Relaxed structures: InBiSe

Biaxial strain was applied to InBiSe in the (0001) plane. Positive strain is tensile. Indices refer to the conventional cell of the ordered crystal (P3m1). The atoms and the rest of the lattice relaxed, so that the only stress is the imposed one.

InBiSe (P3m1), -0.8% biaxial strain in the (0001) plane, relaxed in PBE+D3(BJ) (VASP):
{"group": "P3m1", "cell": {"a": 4.064, "c": 23.0}, "sites": [["Bi", "1a", 0, 0, 0.1308], ["Bi", "1c", "2/3", "1/3", 0.4542], ["Bi", "1c", "2/3", "1/3", 0.7071], ["Bi", "1c", "2/3", "1/3", 0.9599], ["In", "1a", 0, 0, 0.8684], ["In", "1b", "1/3", "2/3", 0.0442], ["In", "1b", "1/3", "2/3", 0.2911], ["In", "1b", "1/3", "2/3", 0.5447], ["Se", "1a", 0, 0, 0.3614], ["Se", "1a", 0, 0, 0.6275], ["Se", "1b", "1/3", "2/3", 0.7896], ["Se", "1c", "2/3", "1/3", 0.2211]]}

InBiSe (P3m1), +0.8% biaxial strain in the (0001) plane, relaxed in PBE+D3(BJ) (VASP):
{"group": "P3m1", "cell": {"a": 4.13, "c": 22.516}, "sites": [["Bi", "1a", 0, 0, 0.1318], ["Bi", "1c", "2/3", "1/3", 0.4559], ["Bi", "1c", "2/3", "1/3", 0.7076], ["Bi", "1c", "2/3", "1/3", 0.9618], ["In", "1a", 0, 0, 0.8691], ["In", "1b", "1/3", "2/3", 0.0439], ["In", "1b", "1/3", "2/3", 0.2914], ["In", "1b", "1/3", "2/3", 0.5435], ["Se", "1a", 0, 0, 0.359], ["Se", "1a", 0, 0, 0.629], ["Se", "1b", "1/3", "2/3", 0.7899], ["Se", "1c", "2/3", "1/3", 0.2171]]}

InBiSe (P3m1), +1.6% biaxial strain in the (0001) plane, relaxed in PBE+D3(BJ) (VASP):
{"group": "P3m1", "cell": {"a": 4.162, "c": 22.298}, "sites": [["Bi", "1a", 0, 0, 0.1323], ["Bi", "1c", "2/3", "1/3", 0.4568], ["Bi", "1c", "2/3", "1/3", 0.7076], ["Bi", "1c", "2/3", "1/3", 0.9624], ["In", "1a", 0, 0, 0.8689], ["In", "1b", "1/3", "2/3", 0.0437], ["In", "1b", "1/3", "2/3", 0.2917], ["In", "1b", "1/3", "2/3", 0.5428], ["Se", "1a", 0, 0, 0.3581], ["Se", "1a", 0, 0, 0.6297], ["Se", "1b", "1/3", "2/3", 0.79], ["Se", "1c", "2/3", "1/3", 0.2159]]}

InBiSe (P3m1), +1.6% biaxial strain in the (0001) plane, other dimensions held, relaxed in PBE+D3(BJ) (VASP):
{"group": "P3m1", "cell": {"a": 4.162, "c": 22.767}, "sites": [["Bi", "1a", 0, 0, 0.1326], ["Bi", "1c", "2/3", "1/3", 0.4568], ["Bi", "1c", "2/3", "1/3", 0.7081], ["Bi", "1c", "2/3", "1/3", 0.9635], ["In", "1a", 0, 0, 0.869], ["In", "1b", "1/3", "2/3", 0.0435], ["In", "1b", "1/3", "2/3", 0.2913], ["In", "1b", "1/3", "2/3", 0.5433], ["Se", "1a", 0, 0, 0.3563], ["Se", "1a", 0, 0, 0.6316], ["Se", "1b", "1/3", "2/3", 0.7898], ["Se", "1c", "2/3", "1/3", 0.2141]]}
